Relaxed structures: Y3GaO6

In Y3GaO6 at 12 GPa, every Y atom was replaced by Sc, In, La or Lu. Each began in the structure of Y3GaO6, and the atoms and the lattice relaxed at 12 GPa within its symmetry.

Y3GaO6 (Cmc21), at 12 GPa, relaxed in r2SCAN:
{"group": "Cmc2_1", "cell": {"a": 8.63, "b": 10.81, "c": 5.305}, "sites": [["Ga", "4a", 0, 0.3076, 0.4233], ["O", "4a", 0, 0.2818, 0.759], ["O", "4a", 0, 0.4634, 0.2766], ["O", "8b", 0.16, 0.2374, 0.2426], ["O", "8b", 0.1603, 0.0176, 0.7272], ["Y", "4a", 0, 0.1032, 0.0019], ["Y", "8b", 0.1919, 0.3952, 0.9527]]}

Sc3GaO6 (Cmc21), at 12 GPa, relaxed in r2SCAN:
{"group": "Cmc2_1", "cell": {"a": 8.119, "b": 10.166, "c": 5.036}, "sites": [["Ga", "4a", 0, 0.3043, 0.4294], ["O", "4a", 0, 0.2813, 0.7817], ["O", "4a", 0, 0.4657, 0.2605], ["O", "8b", 0.1618, 0.0245, 0.7312], ["O", "8b", 0.166, 0.2304, 0.2311], ["Sc", "4a", 0, 0.0996, 0.01], ["Sc", "8b", 0.1916, 0.397, 0.9499]]}

Sc3GaO6 (Cmc21), at 12 GPa, relaxed in PBEsol:
{"group": "Cmc2_1", "cell": {"a": 8.077, "b": 10.108, "c": 5.019}, "sites": [["Ga", "4a", 0, 0.3047, 0.4303], ["O", "4a", 0, 0.2805, 0.7841], ["O", "4a", 0, 0.4672, 0.258], ["O", "8b", 0.1617, 0.0247, 0.732], ["O", "8b", 0.167, 0.2305, 0.2294], ["Sc", "4a", 0, 0.0992, 0.0121], ["Sc", "8b", 0.1914, 0.3974, 0.9493]]}

In3GaO6 (Cmc21), at 12 GPa, relaxed in r2SCAN:
{"group": "Cmc2_1", "cell": {"a": 8.35, "b": 10.476, "c": 5.154}, "sites": [["Ga", "4a", 0, 0.3053, 0.4259], ["In", "4a", 0, 0.1023, 0.0083], ["In", "8b", 0.1908, 0.3953, 0.9517], ["O", "4a", 0, 0.2857, 0.773], ["O", "4a", 0, 0.4619, 0.2648], ["O", "8b", 0.1613, 0.2319, 0.2326], ["O", "8b", 0.1623, 0.0253, 0.7326]]}

In3GaO6 (Cmc21), at 12 GPa, relaxed in PBEsol:
{"group": "Cmc2_1", "cell": {"a": 8.339, "b": 10.464, "c": 5.156}, "sites": [["Ga", "4a", 0, 0.3058, 0.4264], ["In", "4a", 0, 0.1025, 0.009], ["In", "8b", 0.1908, 0.3955, 0.9512], ["O", "4a", 0, 0.285, 0.7739], ["O", "4a", 0, 0.4633, 0.266], ["O", "8b", 0.1619, 0.2325, 0.2316], ["O", "8b", 0.1621, 0.0251, 0.7325]]}

La3GaO6 (Cmc21), at 12 GPa, relaxed in r2SCAN:
{"group": "Cmc2_1", "cell": {"a": 9.106, "b": 11.492, "c": 5.574}, "sites": [["Ga", "4a", 0, 0.3101, 0.4187], ["La", "4a", 0, 0.1074, 0.9915], ["La", "8b", 0.1921, 0.3937, 0.9543], ["O", "4a", 0, 0.2825, 0.738], ["O", "4a", 0, 0.4595, 0.2948], ["O", "8b", 0.1552, 0.2424, 0.256], ["O", "8b", 0.1583, 0.0115, 0.7212]]}

La3GaO6 (Cmc21), at 12 GPa, relaxed in PBEsol:
{"group": "Cmc2_1", "cell": {"a": 9.036, "b": 11.41, "c": 5.535}, "sites": [["Ga", "4a", 0, 0.3105, 0.4189], ["La", "4a", 0, 0.1075, 0.9927], ["La", "8b", 0.192, 0.3938, 0.9548], ["O", "4a", 0, 0.2822, 0.7407], ["O", "4a", 0, 0.4611, 0.2916], ["O", "8b", 0.1563, 0.2419, 0.254], ["O", "8b", 0.1581, 0.0114, 0.7222]]}

Lu3GaO6 (Cmc21), at 12 GPa, relaxed in r2SCAN:
{"group": "Cmc2_1", "cell": {"a": 8.478, "b": 10.585, "c": 5.225}, "sites": [["Ga", "4a", 0, 0.3064, 0.4253], ["Lu", "4a", 0, 0.1019, 0.0051], ["Lu", "8b", 0.1913, 0.3959, 0.9509], ["O", "4a", 0, 0.2809, 0.7656], ["O", "4a", 0, 0.4648, 0.2729], ["O", "8b", 0.1609, 0.0201, 0.7286], ["O", "8b", 0.1621, 0.2358, 0.2389]]}

Lu3GaO6 (Cmc21), at 12 GPa, relaxed in PBEsol:
{"group": "Cmc2_1", "cell": {"a": 8.441, "b": 10.535, "c": 5.209}, "sites": [["Ga", "4a", 0, 0.3068, 0.426], ["Lu", "4a", 0, 0.1017, 0.0068], ["Lu", "8b", 0.1912, 0.3962, 0.9506], ["O", "4a", 0, 0.2803, 0.7675], ["O", "4a", 0, 0.4661, 0.27], ["O", "8b", 0.1607, 0.0202, 0.7294], ["O", "8b", 0.1631, 0.2359, 0.2378]]}
